Tetragonal Ta4VMo from first principles

The starting structure is a calculated one from the Alexandria database (agm005935290).

r2SCAN: meta-GGA DFT (our DFT code), gave the structure
HSE06: hybrid DFT (our DFT code), at the r2SCAN geometry
PBEsol: plane-wave DFT (our DFT code), relaxed for itself
PET-MAD-S 1.6: machine-learned potential, relaxed for itself

Computing times, on virtual CPUs of a shared Intel Xeon server
Method | k-points | One run
r2SCAN (our DFT code) | 11×11×4 | 74 s on 1 CPU
r2SCAN (VASP) | 11×11×4 | not given
PBEsol (our DFT code) | 11×11×4 | 57 s on 1 CPU
mBEEF (VASP) | 11×11×4 | not given
r2SCAN+SOC (our DFT code) | 11×11×4 | 2.8 min on 1 CPU
HSE06 (our DFT code) | 10×10×4 | 73 s on 6 CPUs
PET-MAD-S 1.6 | n/a | under 1 s on 1 CPU
One run is the wall time to compute the 6-atom cell from scratch, at fixed geometry with those k-points, plus any analysis of its bands, orbitals and charges, which differs between methods.

HSE06 tends to make a metal's bands too wide and its moments too large, so a GGA is often nearer to measurement. The density of states is a broadened average over interpolated bands, and can be 20% or more from the value at the Fermi level itself.

data_Ta4VMo
_symmetry_space_group_name_H-M 'P4/mmm'
_symmetry_Int_Tables_number 123
_cell_length_a 3.217
_cell_length_b 3.217
_cell_length_c 9.748
_cell_angle_alpha 90
_cell_angle_beta 90
_cell_angle_gamma 90
loop_
_atom_site_label
_atom_site_fract_x
_atom_site_fract_y
_atom_site_fract_z
V1 0 0 0
Mo1 0.5 0.5 0.5
Ta1 0 0 0.3385
Ta2 0.5 0.5 0.1561

Property | r2SCAN | HSE06 | PBEsol | PET-MAD-S 1.6
Formation energy (eV/atom) | −0.065 | n/a | −0.059 | −0.097
Volume per atom (Å³) | 16.81 | n/a | 16.45 | 17.00
Bulk modulus (GPa) | n/a | n/a | 218 | 160
Density of states at E_F (states/eV per atom) | 1.17 | 0.95 | 1.18 | n/a
Shear modulus (GPa) | n/a | n/a | 70 | 65
Debye temperature from elasticity (K) | n/a | n/a | 287 | 277
Highest phonon at Γ (cm⁻¹) | n/a | n/a | 226 | 225

It has no band gap in r2SCAN, and the states at the Fermi level are mainly Ta d and V d. It has none in HSE06 either.

At 0 K, PBEsol finds no imaginary vibration at the zone centre.